Relaxed structures: Sb4AsTe4Br

The amount of Mg in a sheet of Sb4AsTe4Br was varied, by putting it in place of one Sb atom (site 4 of 4) in cells of 20 and 10 atoms. In each cell the atoms and the in-plane lattice relaxed.

Mg substituting for Sb (site 4 of 4) in a sheet of Sb4AsTe4Br, 12.5% Mg, relaxed in PBEsol (VASP):
20
Lattice="-7.201 -4.1552 0 7.201 -4.1552 0 0 0 20.4012" pbc="T T F"
Te 1.123 -6.221 6.531
Te 1.123 -2.089 6.531
Te -2.415 -4.155 6.556
Te 4.667 -4.155 6.755
Sb -4.93 -4.155 8.122
Mg 2.243 -4.155 8.168
Sb -1.151 -6.252 8.323
Sb -1.151 -2.058 8.323
Te 0.224 -4.155 10.208
Te -7.169 -4.155 10.262
Te 3.559 -6.189 10.384
Te 3.559 -2.121 10.384
Sb -2.524 -4.155 12.17
Sb 4.667 -4.155 12.274
Sb 1.423 -6.219 12.406
Sb 1.423 -2.091 12.406
As -4.639 -4.155 13.8
Br -1.255 -6.214 13.941
As 2.478 -4.155 13.861
Br -1.255 -2.096 13.941

Mg substituting for Sb (site 4 of 4) in a sheet of Sb4AsTe4Br, 25% Mg, relaxed in PBEsol (VASP):
10
Lattice="-7.2819 0 0 0 -4.0837 0 0 0 20.4012" pbc="T T F"
Te -6.238 -2.042 6.563
Te -2.617 0 6.789
Mg -5.097 0 8.129
Sb -1.157 -2.042 8.312
Te -7.104 0 10.206
Te -3.708 -2.042 10.33
Sb -2.523 0 12.17
Sb -5.75 -2.042 12.425
Br -1.241 -2.042 13.898
As -4.615 0 13.851
